MnFePdNi (P4mm)

The starting structure is that of NiFe (P4/mmm), with 1/2 of the Fe replaced by Mn and 1/2 of the Ni replaced by Pd in one ordered arrangement.

Method
Structure relaxed by PBEsol in the program VASP. Relaxed separately: the machine-learned potential SevenNet-0.

Computing times, on virtual CPUs of a shared server
Method | k-points | One run
PBEsol (VASP) | 14×14×5 | 3.1 min on 1 CPU
SevenNet-0 | n/a | under 1 s on 1 CPU
One run is the wall time to compute the 4-atom cell from scratch, at fixed geometry with those k-points, plus any analysis of its bands, orbitals and charges, which differs between methods.

The density of states is a broadened average over interpolated bands, and can be 20% or more from the value at the Fermi level itself. The formation energy's elemental references include antiferromagnetic fcc Mn. The Fermi velocity is from interpolated bands, which at times puts it 10 to 20% too low. Bulk MnFePdNi was computed with parallel spins. At its relaxed geometry under PBEsol, the lower of two antiparallel starts ends within 15 meV per magnetic atom, so the true order is left open. The k-mesh alone can make changes of about 3% in the density of states, so its trend here is hardly resolved.

Structure
The crystal is tetragonal (P4mm). Its primitive cell in fractional coordinates:
a, b, c = 2.67, 2.67, 7.002 Å; α, β, γ = 90°, 90°, 90°
Mn 0 0 0.9814
Fe 0 0 0.5181
Ni 0.5 0.5 0.7457
Pd 0.5 0.5 0.2547

Properties
Property | Method and value
Formation energy (eV/atom) | PBEsol gives 0.015, SevenNet-0 gives 0.070
Spin moment per atom (μB) | PBEsol gives 1.85
Volume per atom (Å³) | PBEsol gives 12.48, SevenNet-0 gives 13.04
Bulk modulus (GPa) | SevenNet-0 gives 92
Density of states at E_F (states/eV per atom) | PBEsol gives 0.73
Mean Fermi velocity (10⁵ m/s) | PBEsol gives 3.5

It has no band gap in PBEsol.

Stability
At 0 K, SevenNet-0 finds no imaginary vibration in a supercell of 64 atoms.